Ga3AlNP3 (Pmm2)

This crystal was derived from Ga3AlNAs3 (Pmm2; itself made from GaAs by substitution) by replacing As by P.

r2SCAN: meta-GGA DFT (VASP), gave the structure
HSEsol: hybrid DFT (VASP), at the r2SCAN geometry
PBEsol: plane-wave DFT (Quantum ESPRESSO), relaxed for itself
PET-OMat-S: machine-learned potential, relaxed for itself

Computing times, on virtual CPUs of a shared Intel Xeon server
Method | k-points | One run
r2SCAN (VASP) | 9×9×3 | not given
PBEsol (Quantum ESPRESSO) | 9×9×3 | 95 s on 6 CPUs
r2SCAN+rVV10 (VASP) | 9×9×3 | not given
HSEsol (VASP) | 5×5×2 | not given
PET-OMat-S | n/a | under 1 s on 1 CPU
One run is the wall time to compute the 8-atom cell from scratch, at fixed geometry with those k-points, plus any analysis of its bands, orbitals and charges, which differs between methods.

The formation energy's elemental references include orthorhombic P.

Property | r2SCAN | HSEsol | PBEsol | PET-OMat-S
Band gap (eV) | 0.99 | 1.35 | 0.59 | n/a
Formation energy (eV/atom) | −0.535 | n/a | −0.429 | −0.427
Volume per atom (Å³) | 17.50 | n/a | 17.39 | 17.99
Bulk modulus (GPa) | n/a | n/a | n/a | 91
Harmonic-mean hole mass (m_e) | 0.26 | n/a | 0.22 | n/a

In r2SCAN the gap is direct; the valence edge is mainly P p. The tight-binding model GFN1-xTB disagrees on the volume per atom, giving 19.60 Å³.

At 0 K, PET-OMat-S finds no imaginary vibration in a supercell of 32 atoms.

The crystal is orthorhombic, Pmm2 (No. 25), with a = 3.673 Å, b = 3.721 Å, c = 10.244 Å. Its sites are N 1c (1/2, 0, 0.8826); Al 1a (0, 0, 0.9629); Ga 1d (1/2, 1/2, 0.2364), 1a (0, 0, 0.5115), 1d (1/2, 1/2, 0.7853); P 1c (1/2, 0, 0.3738), 1b (0, 1/2, 0.6477), 1b (0, 1/2, 0.0998). Al has 2 N at 2.01 and 2 P at 2.33 Å.